Crystal record: Pt2NI (P-4m2)

The starting structure is that of PtS (P4_2/mmc), with S replaced by equal parts of N and I in one ordered arrangement.

How was it computed?
Quantum ESPRESSO relaxed the cell in PBEsol, with PseudoDojo 0.4.1 norm-conserving PBEsol pseudopotentials, cutoffs of 80 Ry for the orbitals and 320 Ry for the density, and Gaussian smearing of 0.1 eV. That geometry also served for SCAN (VASP). A copy was also relaxed with the machine-learned potential PET-OMAD-S.

Computing times, on virtual CPUs of a shared server
Method | k-points | One run
PBEsol (Quantum ESPRESSO) | 10×10×5 | 98 s on 6 CPUs
SCAN (VASP) | 10×10×5 | not given
HSE06 (VASP) | 6×6×3 | not given
PET-OMAD-S | n/a | under 1 s on 1 CPU
One run is the wall time to compute the 4-atom cell from scratch, at fixed geometry with those k-points, plus any analysis of its bands, orbitals and charges, which differs between methods.

A machine-learned potential finds that this structure, once disturbed, distorts and gains at least 309 meV per atom. The density of states is a broadened average over interpolated bands, and can be 20% or more from the value at the Fermi level itself. The formation energy's elemental references include the I2 molecule. The Fermi velocity is from interpolated bands, which at times puts it 10 to 20% too low.

Where are the atoms?
The crystal is tetragonal (P-4m2). Its primitive cell in fractional coordinates:
a, b, c = 3.346, 3.346, 6.536 Å; α, β, γ = 90°, 90°, 90°
N 0 0 0
I 0 0 0.5
Pt 0.5 0 0.184
Pt 0 0.5 0.816

What does the calculation predict?
Formation energy (eV/atom): PBEsol gives 0.583, PET-OMAD-S gives 0.631
Volume per atom (Å³): PBEsol gives 18.30, PET-OMAD-S gives 18.23
Bulk modulus (GPa): PET-OMAD-S gives 102
Density of states at E_F (states/eV per atom): PBEsol gives 0.44, SCAN gives 0.35
Mean Fermi velocity (10⁵ m/s): PBEsol gives 2.6, SCAN gives 2.6

It has no band gap in PBEsol.

What is known of its stability?
At 0 K, PET-OMAD-S finds it unstable, with imaginary vibration in a supercell of 16 atoms (down to 81i cm⁻¹). In PBEsol it is unstable against its elements.